Relaxed structures: KNbO2S

In KNbO2S, every Nb atom was replaced by V, Sb or Ta. Each began in the structure of KNbO2S, and the atoms and the lattice relaxed within its symmetry.

KVO2S (P4mm), held on the lattice of KNbO2S, relaxed in PBE (Quantum ESPRESSO):
{"group": "P4mm", "cell": {"a": 3.849, "c": 6.395}, "sites": [["K", "1b", 0.5, 0.5, 0.3524], ["O", "2c", 0, 0.5, 0.039], ["S", "1a", 0, 0, 0.653], ["V", "1a", 0, 0, 0.9819]]}
